Relaxed structures: Li4MgGeO4

Hydrostatic pressure was applied to Li4MgGeO4. The atoms and the lattice relaxed at each pressure.

Li4MgGeO4 (C2/m), at 2.5 GPa, relaxed in PBEsol (VASP):
{"group": "C2/m", "cell": {"a": 11.285, "b": 2.976, "c": 5.561, "beta": 104.55}, "sites": [["Ge", "2a", 0, 0, 0], ["Li", "4i", 0.1818, 0.5, 0.0837], ["Li", "4i", 0.1932, 0.5, 0.6013], ["Mg", "2c", 0, 0, 0.5], ["O", "4i", 0.1329, 0, 0.3253], ["O", "4i", 0.1364, 0, 0.8107]]}

Li4MgGeO4 (C2/m), at 5 GPa, relaxed in PBEsol (VASP):
{"group": "C2/m", "cell": {"a": 11.228, "b": 2.936, "c": 5.526, "beta": 104.48}, "sites": [["Ge", "2a", 0, 0, 0], ["Li", "4i", 0.1821, 0.5, 0.0847], ["Li", "4i", 0.193, 0.5, 0.6009], ["Mg", "2c", 0, 0, 0.5], ["O", "4i", 0.1334, 0, 0.3254], ["O", "4i", 0.1366, 0, 0.8107]]}

Li4MgGeO4 (C2/m), at 7.5 GPa, relaxed in PBEsol (VASP):
{"group": "C2/m", "cell": {"a": 11.175, "b": 2.9, "c": 5.494, "beta": 104.42}, "sites": [["Ge", "2a", 0, 0, 0], ["Li", "4i", 0.1824, 0.5, 0.0856], ["Li", "4i", 0.1928, 0.5, 0.6005], ["Mg", "2c", 0, 0, 0.5], ["O", "4i", 0.1338, 0, 0.3255], ["O", "4i", 0.1368, 0, 0.8107]]}
